RbB3C5 (Amm2)

RbB3C5 was derived from CsB3C5 (Amm2; itself made from CsC8 by substitution) by replacing Cs by Rb.

How was it computed?
PBEsol: plane-wave DFT (VASP), gave the structure
SevenNet-l3i5: machine-learned potential, relaxed for itself

Computing times, on virtual CPUs of a shared server
Method | k-points | One run
PBEsol (VASP) | 5×7×7 | 1.8 min on 1 CPU
SevenNet-l3i5 | n/a | under 1 s on 1 CPU
One run is the wall time to compute the 9-atom cell from scratch, at fixed geometry with those k-points, plus any analysis of its bands, orbitals and charges, which differs between methods.

The density of states is a broadened average over interpolated bands, and can be 20% or more from the value at the Fermi level itself. The formation energy's elemental references include diamond-cubic C.

What does the calculation predict?
Formation energy (eV/atom): PBEsol gives 0.159, SevenNet-l3i5 gives 0.077
Volume per atom (Å³): PBEsol gives 14.86, SevenNet-l3i5 gives 14.82
Bulk modulus (GPa): SevenNet-l3i5 gives 85
Density of states at E_F (states/eV per atom): PBEsol gives 0.18

It has no band gap in PBEsol, and the states at the Fermi level are mainly C p and B p.

What is known of its stability?
At 0 K, SevenNet-l3i5 finds no imaginary vibration in a supercell of 72 atoms. In PBEsol it is unstable against its elements.

Where are the atoms?
data_RbB3C5
_symmetry_space_group_name_H-M 'Amm2'
_symmetry_Int_Tables_number 38
_cell_length_a 5.713
_cell_length_b 4.91
_cell_length_c 9.535
_cell_angle_alpha 90
_cell_angle_beta 90
_cell_angle_gamma 90
loop_
_atom_site_label
_atom_site_fract_x
_atom_site_fract_y
_atom_site_fract_z
B1 0 0.2563 0.4247
B2 0 0 0.3131
C1 0 0 0.8174
C2 0 0.2507 0.0845
C3 0 0 0.1589
C4 0 0 0.6649
Rb1 0.5 0 0.0272